Crystal record: CrPt2Cu (P4/mmm)

CrPt2Cu was built from CrPt2Ag (P4/mmm) by replacing Ag by Cu.

How was it computed?
The DFT code relaxed the cell in r2SCAN, with the DFT code's soft PAW datasets, plane waves to 500 eV, Gaussian smearing of 0.1 eV. A copy was also relaxed with the hybrid HSE06 and PBEsol.

Computing times, on virtual CPUs of a shared AMD EPYC server
Method | k-points | One run
r2SCAN | 10×10×10 | 2.6 min on 1 CPU
PBEsol | 10×10×10 | 82 s on 1 CPU
r2SCAN (second run) | 10×10×10 | 95 s on 1 CPU
HSE06 | 8×8×8 | 50 s on 16 CPUs
PBEsol+DMFT (w2dynamics) | 20×20×8 | not given
One run is the wall time to compute the 8-atom cell from scratch, at fixed geometry with those k-points, plus any analysis of its bands, orbitals and charges, which differs between methods. DMFT's k-points and times are for primitive cells, which can have fewer atoms, and one run covers its bands and all the iterations of its loop.

r2SCAN tends to overstate a metal's moments. HSE06 tends to make a metal's bands too wide and its moments too large, so a GGA is often nearer to measurement. The density of states is a broadened average over interpolated bands, and can be 20% or more from the value at the Fermi level itself. Bulk CrPt2Cu was computed with one antiparallel order, which can lower its symmetry. At its relaxed geometry under PBEsol, the parallel order ends about 195 meV per magnetic atom higher, and no other order was tried. That test may not hold for r2SCAN, which finds much larger moments.

Where are the atoms?
{"space_group": "P4/mmm (No. 123)", "abc_angstrom": [2.765, 2.765, 7.229], "angles": [90, 90, 90], "sites": [["Cr", "1a", 0, 0, 0], ["Cu", "1b", 0, 0, 0.5], ["Pt", "2h", 0.5, 0.5, 0.2516]]}

What does the calculation predict?
Property | Method and value
Formation energy (eV/atom) | r2SCAN gives −0.356, HSE06 gives −0.399, PBEsol gives −0.263
Volume per atom (Å³) | r2SCAN gives 13.82, HSE06 gives 14.00, PBEsol gives 13.33
Bulk modulus (GPa) | r2SCAN gives 204, PBEsol gives 230
Density of states within 0.4 eV of E_F (states/eV per atom) | r2SCAN gives 0.52, HSE06 gives 0.30, PBEsol gives 0.57

It has no band gap in r2SCAN, and the states at the Fermi level are mainly Pt d and Cr d. It has none in HSE06 either. Dynamical mean-field theory (PBEsol+DMFT in w2dynamics; U = 4.5 eV and J = 0.7 eV on Cr d) describes the paramagnet at 600 K. Such results depend on U and J. The paramagnet is a bad metal, in which d electrons of Cr scatter too strongly to form quasiparticles, so it has no mass enhancement. It has unscreened d moments of up to 2.9 μB.

What is known of its stability?
At 0 K, PBEsol finds no imaginary vibration at the zone centre, though the machine-learned potential SevenNet-l3i5 finds it unstable, with imaginary vibration in a supercell of 32 atoms (down to 76i cm⁻¹).